Relaxed structures: SiS2

In SiS2, a fraction x of the S atoms was replaced by Se. Every composition used one cell of 6 atoms with 4 of these sites, and the atoms and the lattice relaxed.

SiS2 (I-42d), relaxed in PBEsol+D3 (SIESTA) (doubtful: it relaxed to a cell whose proportions differ from the given one's by over 8%):
{"group": "I-42d", "cell": {"a": 5.253, "c": 8.959}, "sites": [["S", "8d", 0.2453, 0.75, 0.125], ["Si", "4a", 0, 0, 0]]}

SiSeS (I212121), relaxed in PBEsol+D3 (SIESTA):
{"group": "I2_12_12_1", "cell": {"a": 5.384, "b": 5.534, "c": 9.157}, "sites": [["S", "4b", 0.25, 0.4826, 0.5], ["Se", "4a", 0.24, 0, 0.25], ["Si", "4c", 0, 0.25, 0.6202]]}

SiSe2 (I-42d), relaxed in PBEsol+D3 (SIESTA) (doubtful: it relaxed to a cell whose proportions differ from the given one's by over 8%):
{"group": "I-42d", "cell": {"a": 5.608, "c": 9.414}, "sites": [["Se", "8d", 0.2485, 0.75, 0.625], ["Si", "4a", 0, 0, 0]]}
